Relaxed structures: LiFePb2O6

In LiFePb2O6, every Li atom was replaced by Na or K. Each began in the structure of LiFePb2O6, and the atoms and the lattice relaxed within its symmetry.

LiFePb2O6 (R3), spin-polarized, relaxed in LDA (VASP):
{"group": "R3", "cell": {"a": 5.331, "c": 13.257}, "sites": [["Fe", "3a", 0, 0, 0.5204], ["Li", "3a", 0, 0, 0.0042], ["O", "9b", 0.0358, 0.6172, 0.2729], ["O", "9b", 0.0836, 0.3491, 0.1133], ["Pb", "3a", 0, 0, 0.2347], ["Pb", "3a", 0, 0, 0.7446]]}

LiFePb2O6 (R3), spin-polarized, relaxed in optPBE-vdW (VASP):
{"group": "R3", "cell": {"a": 5.458, "c": 13.954}, "sites": [["Fe", "3a", 0, 0, 0.5216], ["Li", "3a", 0, 0, 0.9997], ["O", "9b", 0.0369, 0.6235, 0.2731], ["O", "9b", 0.0827, 0.3517, 0.1162], ["Pb", "3a", 0, 0, 0.2313], ["Pb", "3a", 0, 0, 0.7418]]}

LiFePb2O6 (R3), spin-polarized, relaxed in r2SCAN+rVV10 (our DFT code):
{"group": "R3", "cell": {"a": 5.342, "c": 13.584}, "sites": [["Fe", "3a", 0, 0, 0.4792], ["Li", "3a", 0, 0, 0.997], ["O", "9b", 0.0147, 0.4085, 0.2184], ["O", "9b", 0.076, 0.7067, 0.0601], ["Pb", "3a", 0, 0, 0.2577], ["Pb", "3a", 0, 0, 0.7679]]}

LiFePb2O6 (R3), spin-polarized, relaxed in HSE06 (our DFT code) (doubtful):
{"group": "R3", "cell": {"a": 5.358, "c": 14.44}, "sites": [["Fe", "3a", 0, 0, 0.5154], ["Li", "3a", 0, 0, 0.9948], ["O", "9b", 0.0067, 0.7131, 0.6142], ["O", "9b", 0.0076, 0.3622, 0.7878], ["Pb", "3a", 0, 0, 0.2222], ["Pb", "3a", 0, 0, 0.724]]}

NaFePb2O6 (R3), spin-polarized, relaxed in PBEsol (our DFT code) (doubtful):
{"group": "R3", "cell": {"a": 5.466, "c": 14.521}, "sites": [["Fe", "3a", 0, 0, 0.4759], ["Na", "3a", 0, 0, 0.995], ["O", "9b", 0.0267, 0.4109, 0.2123], ["O", "9b", 0.0702, 0.6735, 0.0622], ["Pb", "3a", 0, 0, 0.2633], ["Pb", "3a", 0, 0, 0.7797]]}

NaFePb2O6 (R3), spin-polarized, relaxed in optPBE-vdW (VASP) (doubtful):
{"group": "R3", "cell": {"a": 5.554, "c": 14.762}, "sites": [["Fe", "3a", 0, 0, 0.5233], ["Na", "3a", 0, 0, 0.0059], ["O", "9b", 0.0095, 0.7364, 0.6044], ["O", "9b", 0.0802, 0.3584, 0.1206], ["Pb", "3a", 0, 0, 0.2214], ["Pb", "3a", 0, 0, 0.7368]]}

NaFePb2O6 (R3), spin-polarized, relaxed in r2SCAN+rVV10 (our DFT code):
{"group": "R3", "cell": {"a": 5.44, "c": 14.865}, "sites": [["Fe", "3a", 0, 0, 0.5223], ["Na", "3a", 0, 0, 0.007], ["O", "9b", 0.0067, 0.7307, 0.603], ["O", "9b", 0.1006, 0.3562, 0.1219], ["Pb", "3a", 0, 0, 0.22], ["Pb", "3a", 0, 0, 0.7385]]}

NaFePb2O6 (R3), spin-polarized, relaxed in HSE06 (our DFT code):
{"group": "R3", "cell": {"a": 5.435, "c": 15.551}, "sites": [["Fe", "3a", 0, 0, 0.5249], ["Na", "3a", 0, 0, 0.002], ["O", "9b", 0.0627, 0.6732, 0.2684], ["O", "9b", 0.0964, 0.3587, 0.1271], ["Pb", "3a", 0, 0, 0.2154], ["Pb", "3a", 0, 0, 0.7335]]}

KFePb2O6 (R3), spin-polarized, not the ground state, relaxed in PBEsol (our DFT code):
{"group": "R3", "cell": {"a": 5.544, "c": 16.051}, "sites": [["Fe", "3a", 0, 0, 0.4707], ["K", "3a", 0, 0, 0.0012], ["O", "9b", 0.0359, 0.2956, 0.5368], ["O", "9b", 0.0452, 0.7646, 0.3983], ["Pb", "3a", 0, 0, 0.2669], ["Pb", "3a", 0, 0, 0.7933]]}

KFePb2O6 (R3), spin-polarized, not the ground state, relaxed in LDA (VASP) (doubtful):
{"group": "R3", "cell": {"a": 5.533, "c": 15.181}, "sites": [["Fe", "3a", 0, 0, 0.5287], ["K", "3a", 0, 0, 0.9962], ["O", "9b", 0.0669, 0.371, 0.1264], ["O", "9b", 0.1029, 0.7124, 0.2725], ["Pb", "3a", 0, 0, 0.2083], ["Pb", "3a", 0, 0, 0.7325]]}

KFePb2O6 (R3), spin-polarized, not the ground state, relaxed in optPBE-vdW (VASP):
{"group": "R3", "cell": {"a": 5.64, "c": 16.359}, "sites": [["Fe", "3a", 0, 0, 0.5285], ["K", "3a", 0, 0, 0.9996], ["O", "9b", 0.0751, 0.3699, 0.1296], ["O", "9b", 0.0956, 0.7094, 0.268], ["Pb", "3a", 0, 0, 0.2078], ["Pb", "3a", 0, 0, 0.7338]]}

KFePb2O6 (R3), spin-polarized, not the ground state, relaxed in r2SCAN+rVV10 (our DFT code):
{"group": "R3", "cell": {"a": 5.507, "c": 16.372}, "sites": [["Fe", "3a", 0, 0, 0.5291], ["K", "3a", 0, 0, 0.0023], ["O", "9b", 0.0748, 0.3685, 0.1306], ["O", "9b", 0.0905, 0.7064, 0.266], ["Pb", "3a", 0, 0, 0.2066], ["Pb", "3a", 0, 0, 0.7347]]}

KFePb2O6 (R3), spin-polarized, not the ground state, relaxed in HSE06 (our DFT code) (doubtful: it relaxed to a cell whose proportions differ from the given one's by over 8%):
{"group": "R3", "cell": {"a": 5.411, "c": 18.898}, "sites": [["Fe", "3a", 0, 0, 0.4658], ["K", "3a", 0, 0, 0.004], ["O", "9b", 0.0213, 0.2994, 0.5275], ["O", "9b", 0.0368, 0.7486, 0.4122], ["Pb", "3a", 0, 0, 0.2476], ["Pb", "3a", 0, 0, 0.801]]}
